Relaxed structures: Zn3V2O8

In Zn3V2O8, one Zn atom in 6 (site 2 of 2) was replaced by C, Nb or Re. All runs used one cell of 26 atoms, in which the atoms and the lattice relaxed.

C substituting for Zn (site 2 of 2) in Zn3V2O8 (Cmce), 1 in 6, relaxed in PBEsol:
26
Lattice="-5.9339 0 0.1728 -2.9669 5.8968 0.0864 0.234 0 -8.3064" pbc="T T T"
Zn -5.558 0.128 -8.085
O -1.28 1.417 -8.143
O -7.103 4.494 -8.074
V -5.643 4.439 -7.196
O -5.383 2.805 -6.262
Zn -1.308 1.358 -6.187
O -2.896 5.671 -6.151
C -4.275 2.117 -6.1
O -5.654 5.671 -6.05
O -3.167 2.805 -5.939
V -2.907 4.439 -5.005
O -1.336 1.417 -4.23
Zn -2.992 0.128 -4.116
O -7.381 4.494 -3.954
O -4.235 4.541 -3.991
O -4.531 1.4 -3.788
V -5.932 1.453 -2.923
O -5.917 2.954 -2.066
O -2.861 0.019 -2.046
O 0.012 0.019 -2.021
Zn -4.392 4.278 -1.947
Zn -7.359 4.364 -1.861
O -2.867 2.954 -1.828
V -2.852 1.453 -0.972
O -4.253 1.4 -0.107
O -4.549 4.541 0.097

C substituting for Zn (site 2 of 2) in Zn3V2O8 (Cmce), 1 in 6, relaxed in HSE06:
26
Lattice="-6.0126 0 0.2206 -3.0063 5.9256 0.1103 0.3031 0 -8.3386" pbc="T T T"
O -1.234 1.406 -8.173
Zn -5.525 0.169 -8.056
O -7.109 4.524 -8.033
V -5.658 4.461 -7.174
O -5.381 2.845 -6.251
Zn -1.276 1.335 -6.199
C -4.282 2.147 -6.088
O -2.904 5.679 -6.147
O -5.661 5.679 -6.03
O -3.183 2.845 -5.926
V -2.906 4.461 -5.003
O -1.318 1.406 -4.225
Zn -3.04 0.169 -4.121
O -4.19 4.555 -3.98
O -7.468 4.524 -3.923
O -4.623 1.393 -3.704
V -6.009 1.455 -2.867
O -2.869 0.032 -2.051
O 0.014 0.032 -2.008
O -5.988 2.959 -2.039
Zn -4.434 4.288 -1.919
O -2.879 2.959 -1.799
Zn -7.44 4.382 -1.809
V -2.859 1.455 -0.972
O -4.244 1.393 -0.134
O -4.677 4.555 0.142

Nb substituting for Zn (site 2 of 2) in Zn3V2O8 (Cmce), 1 in 6, spin-polarized, relaxed in PBEsol:
26
Lattice="-6.1198 0.0001 0.0268 -3.06 5.8378 0.0133 0.0357 0.0001 -8.218" pbc="T T T"
O -1.602 1.379 -8.157
O -7.571 4.482 -8.175
O -4.367 1.411 -8.126
V -6.132 4.435 -7.251
O -6.036 2.904 -6.303
O -6.033 0.043 -6.158
O -3.124 0.043 -6.097
Nb -4.579 1.559 -6.127
Zn -1.519 1.648 -6.14
O -3.122 2.903 -5.952
V -3.025 4.435 -5.004
O -4.791 1.411 -4.129
O -1.436 1.379 -4.125
O -7.706 4.482 -4.053
O -4.45 4.465 -4.046
Zn -6.039 5.76 -4.048
V -6.18 1.431 -3.065
O -6.149 2.918 -2.188
O -3.066 0.023 -2.066
O -0.008 0.023 -1.997
Zn -4.597 4.18 -2.018
Zn -7.657 4.27 -2.005
O -3.044 2.918 -1.849
V -3.013 1.431 -0.971
O -4.743 4.464 0.01
Zn -3.155 5.76 0.011

Nb substituting for Zn (site 2 of 2) in Zn3V2O8 (Cmce), 1 in 6, spin-polarized, relaxed in HSE06:
26
Lattice="-6.2619 0 0.009 -3.131 5.8424 0.0045 0.0129 0 -8.1685" pbc="T T T"
O -1.713 1.378 -8.141
O -4.437 1.456 -8.068
O -7.772 4.482 -8.131
Zn -3.232 5.694 -8.146
V -6.307 4.449 -7.272
O -6.185 2.844 -6.297
O -6.16 0.083 -6.162
Nb -4.703 1.617 -6.104
Zn -1.572 1.627 -6.108
O -3.245 0.083 -6.045
O -3.221 2.844 -5.91
V -3.099 4.449 -4.935
O -1.431 1.378 -4.075
O -4.968 1.456 -4.139
O -7.895 4.482 -4.067
Zn -6.174 5.694 -4.061
O -4.561 4.466 -4.046
V -6.338 1.443 -3.06
O -6.303 2.925 -2.187
O -3.162 0.057 -2.078
O -6.256 0.057 -1.96
Zn -4.709 4.137 -2.019
Zn -7.84 4.271 -2.015
O -3.116 2.925 -1.852
V -3.081 1.443 -0.979
O -4.858 4.466 0.008

Re substituting for Zn (site 2 of 2) in Zn3V2O8 (Cmce), 1 in 6, spin-polarized, relaxed in PBEsol:
26
Lattice="-6.0801 0 0.0474 -3.0401 5.7953 0.0237 0.0625 0 -8.2224" pbc="T T T"
O -1.521 1.381 -8.166
O -4.248 1.404 -8.091
O -7.463 4.423 -8.148
V -6.033 4.374 -7.225
O -5.917 2.874 -6.283
O -5.952 0.021 -6.16
Zn -1.473 1.651 -6.155
O -3.075 0.021 -6.102
Re -4.513 1.482 -6.131
O -3.11 2.874 -5.979
V -2.994 4.374 -5.037
O -4.778 1.404 -4.171
O -1.426 1.381 -4.144
O -7.643 4.423 -4.068
O -4.393 4.436 -4.067
Zn -5.998 5.741 -4.044
V -6.12 1.423 -3.083
O -6.075 2.905 -2.192
O -3.038 0.012 -2.075
O -6.051 0.012 -1.966
Zn -7.585 4.242 -1.996
Zn -4.544 4.18 -2.02
O -3.013 2.905 -1.848
V -2.969 1.423 -0.957
O -4.696 4.436 0.026
Zn -3.091 5.741 0.004
